Relaxed structures: K2TaNbO6

Biaxial strain was applied to K2TaNbO6 in the (001) plane. Positive strain is tensile. The atoms and the rest of the lattice relaxed, so that the only stress is the imposed one.

K2TaNbO6 (P4/mmm), -1% biaxial strain in the (001) plane, relaxed in PBEsol (VASP):
{"group": "P4/mmm", "cell": {"a": 3.948, "c": 8.007}, "sites": [["K", "2h", 0.5, 0.5, 0.2512], ["Nb", "1b", 0, 0, 0.5], ["O", "2e", 0, 0.5, 0.5], ["O", "2f", 0, 0.5, 0], ["O", "2g", 0, 0, 0.2503], ["Ta", "1a", 0, 0, 0]]}

K2TaNbO6 (P4/mmm), +1% biaxial strain in the (001) plane, relaxed in PBEsol (VASP):
{"group": "P4/mmm", "cell": {"a": 4.028, "c": 7.949}, "sites": [["K", "2h", 0.5, 0.5, 0.2513], ["Nb", "1b", 0, 0, 0.5], ["O", "2e", 0, 0.5, 0.5], ["O", "2f", 0, 0.5, 0], ["O", "2g", 0, 0, 0.2503], ["Ta", "1a", 0, 0, 0]]}

K2TaNbO6 (P4/mmm), +2% biaxial strain in the (001) plane, relaxed in PBEsol (VASP):
{"group": "P4/mmm", "cell": {"a": 4.067, "c": 7.924}, "sites": [["K", "2h", 0.5, 0.5, 0.2514], ["Nb", "1b", 0, 0, 0.5], ["O", "2e", 0, 0.5, 0.5], ["O", "2f", 0, 0.5, 0], ["O", "2g", 0, 0, 0.2504], ["Ta", "1a", 0, 0, 0]]}

K2TaNbO6 (P4/mmm), +2% biaxial strain in the (001) plane, other dimensions held, relaxed in PBEsol (VASP):
{"group": "P4/mmm", "cell": {"a": 4.067, "c": 7.976}, "sites": [["K", "2h", 0.5, 0.5, 0.2513], ["Nb", "1b", 0, 0, 0.5], ["O", "2e", 0, 0.5, 0.5], ["O", "2f", 0, 0.5, 0], ["O", "2g", 0, 0, 0.2503], ["Ta", "1a", 0, 0, 0]]}
